Crystal record: VSn2TaTe8 (P2/m)

This crystal was modelled from VSn2TaSe8 (P2/m; itself made from SnSe2 by substitution) by replacing Se by Te.

VASP relaxed the cell in r2SCAN+D3(BJ), with PBE PAW potentials (V_sv, Sn_d, Te, Ta_pv), a 500 eV cutoff, Gaussian smearing of 0.1 eV. That geometry also served for v2-sregTM (VASP). A copy was also relaxed with rev-vdW-DF2 (VASP).

Computing times, on virtual CPUs of a shared AMD EPYC server
Method | k-points | One run
r2SCAN+D3(BJ) (VASP) | 4×8×3 | not given
rev-vdW-DF2 (VASP) | 4×8×3 | not given
v2-sregTM (VASP) | 4×8×3 | not given
HSE06+D3(BJ) (VASP) | 3×5×2 | not given
PBEsol+DMFT (w2dynamics) | 10×6×4 | 22 min on 16 CPUs
One run is the wall time to compute the 12-atom cell from scratch, at fixed geometry with those k-points, plus any analysis of its bands, orbitals and charges, which differs between methods. DMFT's k-points and times are for primitive cells, which can have fewer atoms, and one run covers its bands and all the iterations of its loop.

r2SCAN+D3(BJ) tends to overstate a metal's moments. v2-sregTM is a simplified and regularised form of Tao and Mo's meta-GGA. The density of states is a broadened average over interpolated bands, and can be 20% or more from the value at the Fermi level itself. The spins were started parallel, and another order may lie lower.

Monoclinic, P2/m (No. 10), with a = 7.374 Å, b = 3.822 Å, c = 12.569 Å, β = 93.2°
V 1a (0, 0, 0)
Te 2n (0.192, 1/2, 0.3629), 2n (0.850, 1/2, 0.1258), 2m (0.353, 0, 0.6333), 2m (0.308, 0, 0.1326)
Sn 1c (0, 0, 1/2), 1e (1/2, 1/2, 0)
Ta 1h (1/2, 1/2, 1/2)

Property | r2SCAN+D3(BJ) | rev-vdW-DF2 | v2-sregTM
Formation energy (eV/atom) | −0.269 | −0.204 | n/a
Spin moment per atom (μB) | 0.12 | 0.07 | 0.11
Volume per atom (Å³) | 29.47 | 29.29 | n/a
Density of states within 0.4 eV of E_F (states/eV per atom) | 0.49 | 0.57 | 0.53

It has no band gap in r2SCAN+D3(BJ), and the states at the Fermi level are mainly Te p and V d. Dynamical mean-field theory (PBEsol+DMFT in w2dynamics; U = 4.9 eV and J = 0.64 eV on V d; a static U of 2 eV on Te p) describes the paramagnet at 600 K. Such results depend on U and J, and some true Mott insulators stay metals. The paramagnet is a metal whose quasiparticles are damped, so its mass enhancement is rough. It has a mass enhancement of 1.8 and unscreened d moments of up to 1.5 μB.